Relaxed structures from a DFT study of N on Si's site in Si (Fd-3m); neutral, N relaxed off the site

They can include metastable forms, forms that only their symmetry keeps from distorting, and reference structures, such as a clean host or a free molecule. Many lattices were held, and may come from another functional.

A supercell with the defect (1 N and 63 Si atoms, net moment 1 μB), relaxed in r2SCAN:
64
Lattice="0 0 10.8796 0 -10.8796 0 10.8796 0 0" pbc="T T T"
N 1.008 -10.528 0.352
Si 3.391 -2.031 0.642
Si 6.126 -10.206 0.674
Si 3.304 -7.599 0.686
Si 8.804 -7.444 0.698
Si 0.686 -4.766 0.674
Si 6.098 -4.739 0.675
Si 8.959 -1.945 0.686
Si 1.9 -0.541 1.708
Si 4.763 -8.842 2.038
Si 2.029 -6.141 2.036
Si 4.737 -3.378 2.038
Si 10.201 -3.403 2.038
Si 7.5 -0.669 2.036
Si 7.447 -6.087 2.059
Si 10.081 -8.722 2.159
Si 3.304 -10.195 3.281
Si 0.675 -1.945 3.281
Si 8.804 -10.183 3.436
Si 6.101 -7.471 3.409
Si 0.663 -7.444 3.436
Si 3.389 -4.762 3.383
Si 8.831 -4.741 3.409
Si 6.121 -2.029 3.383
Si 2.029 -8.844 4.74
Si 2.028 -3.359 4.7
Si 4.719 -0.668 4.7
Si 10.204 -0.669 4.74
Si 7.447 -8.821 4.793
Si 4.739 -6.113 4.768
Si 10.181 -6.087 4.793
Si 7.472 -3.38 4.768
Si 0.686 -10.206 6.114
Si 6.098 -10.206 6.142
Si 3.389 -7.497 6.119
Si 8.831 -7.471 6.139
Si 6.123 -4.763 6.117
Si 0.686 -4.739 6.141
Si 3.413 -2.054 6.081
Si 8.856 -2.029 6.119
Si 2.063 -0.704 7.449
Si 4.737 -8.842 7.502
Si 10.201 -8.842 7.477
Si 2.028 -6.18 7.521
Si 7.472 -6.112 7.5
Si 4.768 -3.408 7.472
Si 10.202 -3.378 7.502
Si 7.54 -0.668 7.521
Si 3.391 -10.239 8.849
Si 3.413 -4.799 8.826
Si 6.158 -2.054 8.826
Si 0.719 -2.031 8.849
Si 8.959 -10.195 8.936
Si 0.675 -7.6 8.936
Si 6.121 -7.497 8.851
Si 8.856 -4.762 8.851
Si 7.5 -8.844 10.211
Si 4.719 -6.18 10.212
Si 10.204 -6.141 10.211
Si 2.063 -3.432 10.177
Si 7.54 -3.359 10.212
Si 4.791 -0.704 10.177
Si 1.9 -9.172 10.339
Si 10.531 -0.541 10.339

A supercell with the defect (1 N and 215 Si atoms, net moment 1 μB), relaxed in r2SCAN:
216
Lattice="0 0 16.3194 0 -16.3194 0 16.3194 0 0" pbc="T T T"
N 1.019 -15.979 0.341
Si 3.394 -2.035 0.642
Si 6.116 -15.649 0.671
Si 11.57 -15.636 0.684
Si 3.289 -13.051 0.689
Si 8.839 -12.923 0.68
Si 14.248 -12.888 0.701
Si 0.676 -10.211 0.684
Si 6.078 -10.245 0.677
Si 11.543 -10.183 0.685
Si 3.399 -7.487 0.677
Si 8.83 -7.471 0.676
Si 14.283 -7.479 0.68
Si 0.689 -4.757 0.671
Si 6.111 -4.752 0.67
Si 11.604 -4.718 0.677
Si 8.846 -2.039 0.677
Si 14.41 -1.93 0.689
Si 1.899 -0.54 1.702
Si 4.758 -14.283 2.036
Si 10.2 -14.278 2.042
Si 2.025 -11.582 2.041
Si 7.473 -11.564 2.038
Si 4.752 -8.85 2.038
Si 10.184 -8.825 2.044
Si 15.638 -8.841 2.041
Si 2.04 -6.12 2.034
Si 7.469 -6.11 2.036
Si 12.924 -6.113 2.038
Si 4.745 -3.386 2.028
Si 10.209 -3.393 2.038
Si 15.643 -3.399 2.037
Si 7.479 -0.68 2.034
Si 12.941 -0.666 2.041
Si 15.53 -14.171 2.149
Si 12.892 -11.533 2.06
Si 3.289 -15.631 3.269
Si 0.671 -1.93 3.269
Si 8.839 -15.64 3.397
Si 14.248 -15.619 3.432
Si 0.659 -12.888 3.432
Si 6.116 -12.923 3.397
Si 11.545 -12.911 3.409
Si 3.393 -10.214 3.392
Si 8.827 -10.194 3.399
Si 14.27 -10.185 3.409
Si 0.68 -7.479 3.397
Si 6.111 -7.478 3.393
Si 11.554 -7.468 3.399
Si 8.837 -4.752 3.393
Si 14.282 -4.756 3.397
Si 3.393 -4.747 3.386
Si 6.106 -2.033 3.386
Si 11.573 -2.033 3.392
Si 2.025 -14.279 4.738
Si 2.028 -3.326 4.68
Si 4.685 -0.668 4.68
Si 15.638 -0.666 4.738
Si 7.473 -14.282 4.755
Si 12.892 -14.26 4.787
Si 4.756 -11.563 4.757
Si 10.184 -11.552 4.767
Si 15.62 -11.533 4.787
Si 2.035 -8.845 4.755
Si 7.469 -8.834 4.761
Si 12.912 -8.824 4.768
Si 4.75 -6.112 4.752
Si 10.194 -6.11 4.761
Si 15.641 -6.113 4.756
Si 7.472 -3.39 4.752
Si 12.922 -3.396 4.757
Si 10.205 -0.676 4.755
Si 0.676 -15.636 6.109
Si 6.078 -15.643 6.075
Si 11.543 -15.635 6.136
Si 3.393 -12.928 6.106
Si 8.827 -12.921 6.125
Si 14.27 -12.91 6.135
Si 0.675 -10.184 6.136
Si 6.112 -10.2 6.12
Si 11.555 -10.195 6.124
Si 3.395 -7.481 6.111
Si 8.837 -7.478 6.118
Si 14.281 -7.468 6.126
Si 6.119 -4.759 6.11
Si 11.559 -4.753 6.12
Si 0.683 -4.718 6.075
Si 3.389 -2.03 6.092
Si 8.84 -2.036 6.111
Si 14.287 -2.033 6.106
Si 4.752 -14.282 7.47
Si 10.184 -14.276 7.495
Si 15.638 -14.278 7.479
Si 2.035 -11.565 7.475
Si 7.469 -11.559 7.486
Si 12.912 -11.552 7.496
Si 4.751 -8.84 7.48
Si 10.195 -8.836 7.484
Si 15.635 -8.825 7.495
Si 2.034 -6.105 7.455
Si 7.477 -6.117 7.478
Si 12.919 -6.11 7.486
Si 4.753 -3.394 7.46
Si 10.199 -3.392 7.48
Si 15.641 -3.393 7.47
Si 2.036 -0.677 7.468
Si 7.464 -0.675 7.455
Si 12.924 -0.676 7.475
Si 3.399 -15.643 8.833
Si 8.83 -15.644 8.849
Si 14.283 -15.64 8.841
Si 0.68 -12.923 8.841
Si 6.111 -12.927 8.842
Si 3.396 -10.209 8.839
Si 8.837 -10.202 8.842
Si 0.684 -7.47 8.849
Si 6.12 -7.484 8.836
Si 11.561 -7.477 8.843
Si 3.402 -4.764 8.823
Si 8.843 -4.76 8.836
Si 14.287 -4.751 8.842
Si 0.683 -2.039 8.833
Si 6.123 -2.043 8.823
Si 11.568 -2.036 8.84
Si 11.554 -12.921 8.852
Si 14.281 -10.194 8.852
Si 2.04 -14.286 10.2
Si 7.469 -14.283 10.21
Si 12.924 -14.281 10.206
Si 4.75 -11.568 10.207
Si 10.194 -11.559 10.21
Si 15.641 -11.564 10.207
Si 2.034 -8.865 10.215
Si 7.477 -8.842 10.202
Si 12.919 -8.834 10.21
Si 4.758 -6.127 10.193
Si 10.202 -6.117 10.203
Si 15.643 -6.109 10.211
Si 2.044 -3.407 10.186
Si 7.486 -3.399 10.193
Si 12.927 -3.39 10.208
Si 4.767 -0.684 10.186
Si 10.224 -0.674 10.215
Si 15.646 -0.68 10.2
Si 6.129 -4.77 11.55
Si 3.418 -2.058 11.534
Si 6.111 -15.65 11.568
Si 0.689 -15.649 11.563
Si 11.604 -15.643 11.602
Si 3.393 -12.934 11.573
Si 8.837 -12.927 11.568
Si 14.282 -12.923 11.564
Si 0.683 -10.245 11.602
Si 6.119 -10.209 11.561
Si 11.559 -10.2 11.567
Si 3.402 -7.497 11.556
Si 8.844 -7.484 11.56
Si 14.287 -7.478 11.568
Si 0.69 -4.752 11.568
Si 11.569 -4.759 11.561
Si 8.856 -2.042 11.556
Si 14.293 -2.033 11.573
Si 4.745 -14.292 12.934
Si 10.209 -14.282 12.927
Si 15.643 -14.283 12.921
Si 7.472 -11.568 12.929
Si 12.922 -11.562 12.923
Si 4.753 -8.86 12.926
Si 15.641 -8.85 12.927
Si 10.199 -8.84 12.928
Si 2.044 -6.134 12.912
Si 7.486 -6.126 12.921
Si 12.927 -6.112 12.93
Si 4.771 -3.412 12.908
Si 10.22 -3.394 12.926
Si 15.651 -3.385 12.934
Si 2.065 -0.706 12.894
Si 7.493 -0.684 12.913
Si 2.028 -11.64 12.994
Si 12.999 -0.668 12.994
Si 3.394 -15.678 14.285
Si 8.846 -15.643 14.28
Si 6.106 -12.934 14.286
Si 11.573 -12.927 14.287
Si 3.389 -10.228 14.29
Si 8.84 -10.209 14.284
Si 14.287 -10.213 14.287
Si 0.683 -7.487 14.28
Si 6.123 -7.497 14.277
Si 11.568 -7.48 14.284
Si 3.418 -4.786 14.261
Si 8.856 -4.764 14.277
Si 14.293 -4.747 14.287
Si 6.145 -2.058 14.261
Si 0.718 -2.034 14.285
Si 11.587 -2.03 14.29
Si 14.41 -15.631 14.39
Si 0.671 -13.051 14.39
Si 7.48 -14.286 15.64
Si 10.205 -11.564 15.644
Si 2.036 -8.851 15.643
Si 7.464 -8.865 15.645
Si 12.924 -8.845 15.644
Si 4.767 -6.134 15.636
Si 10.224 -6.104 15.646
Si 15.646 -6.12 15.64
Si 2.065 -3.425 15.614
Si 7.493 -3.407 15.636
Si 4.785 -0.706 15.614
Si 10.211 -0.676 15.643
Si 12.941 -14.279 15.654
Si 4.685 -11.64 15.652
Si 15.638 -11.582 15.654
Si 12.999 -3.325 15.652
Si 1.899 -14.618 15.78
Si 15.977 -0.54 15.78

A supercell with the defect (1 N and 63 Si atoms, net moment 1 μB), relaxed in HSE06 with r2SCAN's correction to the forces for the k-mesh:
64
Lattice="0 0 10.8634 0 -10.8634 0 10.8634 0 0" pbc="T T T"
N 1.007 -10.515 0.35
Si 3.387 -2.031 0.639
Si 6.118 -10.194 0.671
Si 3.299 -7.593 0.682
Si 8.79 -7.434 0.695
Si 0.687 -4.762 0.671
Si 6.09 -4.734 0.672
Si 8.949 -1.943 0.683
Si 1.895 -0.539 1.702
Si 4.755 -8.83 2.035
Si 2.025 -6.133 2.033
Si 4.729 -3.373 2.035
Si 10.186 -3.399 2.035
Si 7.489 -0.669 2.033
Si 7.434 -6.078 2.057
Si 10.067 -8.711 2.154
Si 3.299 -10.183 3.272
Si 0.675 -1.943 3.272
Si 8.79 -10.17 3.431
Si 6.092 -7.462 3.403
Si 0.663 -7.434 3.431
Si 3.385 -4.758 3.376
Si 8.819 -4.736 3.403
Si 6.114 -2.029 3.376
Si 2.025 -8.832 4.732
Si 2.023 -3.354 4.692
Si 4.71 -0.667 4.692
Si 10.188 -0.669 4.732
Si 7.434 -8.808 4.787
Si 4.731 -6.104 4.761
Si 10.165 -6.078 4.787
Si 7.46 -3.375 4.761
Si 0.687 -10.194 6.103
Si 6.09 -10.193 6.131
Si 3.385 -7.489 6.107
Si 8.819 -7.462 6.129
Si 6.115 -4.759 6.106
Si 0.686 -4.734 6.131
Si 3.41 -2.054 6.069
Si 8.845 -2.029 6.108
Si 2.06 -0.704 7.437
Si 4.729 -8.83 7.492
Si 10.186 -8.83 7.466
Si 2.023 -6.173 7.511
Si 7.46 -6.104 7.49
Si 4.76 -3.404 7.461
Si 10.187 -3.373 7.492
Si 7.529 -0.666 7.511
Si 3.387 -10.226 8.834
Si 6.114 -7.489 8.836
Si 3.41 -4.796 8.811
Si 8.845 -4.757 8.836
Si 6.152 -2.054 8.811
Si 0.719 -2.031 8.834
Si 8.949 -10.183 8.922
Si 0.675 -7.593 8.922
Si 7.489 -8.832 10.196
Si 4.71 -6.173 10.198
Si 10.188 -6.133 10.196
Si 2.06 -3.428 10.161
Si 7.529 -3.354 10.199
Si 4.784 -0.704 10.161
Si 1.895 -9.163 10.326
Si 10.519 -0.539 10.326

A supercell with the defect (1 N and 63 Si atoms, net moment 1 μB), relaxed in PBEsol with r2SCAN's correction to the forces for the k-mesh:
64
Lattice="0 0 10.8716 0 -10.8716 0 10.8716 0 0" pbc="T T T"
N 0.985 -10.5 0.373
Si 3.383 -2.026 0.645
Si 6.122 -10.201 0.672
Si 3.301 -7.597 0.682
Si 8.807 -7.45 0.694
Si 0.687 -4.764 0.672
Si 6.096 -4.739 0.67
Si 8.954 -1.943 0.682
Si 1.89 -0.533 1.717
Si 4.759 -8.836 2.037
Si 2.029 -6.136 2.034
Si 4.732 -3.375 2.037
Si 10.194 -3.402 2.037
Si 7.493 -0.672 2.034
Si 10.109 -8.752 2.121
Si 7.446 -6.088 2.056
Si 3.301 -10.192 3.276
Si 0.677 -1.943 3.277
Si 8.807 -10.179 3.423
Si 0.665 -7.45 3.423
Si 6.099 -7.469 3.404
Si 3.388 -4.761 3.38
Si 8.826 -4.742 3.404
Si 6.118 -2.031 3.38
Si 2.029 -8.839 4.737
Si 2.024 -3.356 4.696
Si 4.713 -0.667 4.696
Si 10.196 -0.672 4.737
Si 7.446 -8.817 4.785
Si 4.736 -6.109 4.764
Si 10.175 -6.089 4.785
Si 7.467 -3.379 4.764
Si 0.687 -10.201 6.109
Si 6.096 -10.204 6.135
Si 3.388 -7.493 6.112
Si 8.826 -7.469 6.131
Si 6.12 -4.763 6.11
Si 0.689 -4.739 6.135
Si 3.412 -2.055 6.076
Si 8.85 -2.03 6.113
Si 2.06 -0.703 7.446
Si 4.732 -8.836 7.498
Si 10.194 -8.836 7.471
Si 2.024 -6.177 7.518
Si 7.467 -6.109 7.494
Si 4.764 -3.406 7.467
Si 10.193 -3.375 7.498
Si 7.534 -0.667 7.518
Si 3.383 -10.229 8.847
Si 6.118 -7.493 8.843
Si 3.412 -4.797 8.818
Si 8.85 -4.76 8.843
Si 6.155 -2.055 8.818
Si 0.714 -2.026 8.847
Si 8.954 -10.191 8.93
Si 0.677 -7.597 8.93
Si 7.493 -8.839 10.201
Si 4.713 -6.177 10.206
Si 10.196 -6.136 10.201
Si 2.06 -3.427 10.17
Si 7.534 -3.355 10.206
Si 4.785 -0.703 10.17
Si 1.89 -9.157 10.34
Si 10.514 -0.533 10.34
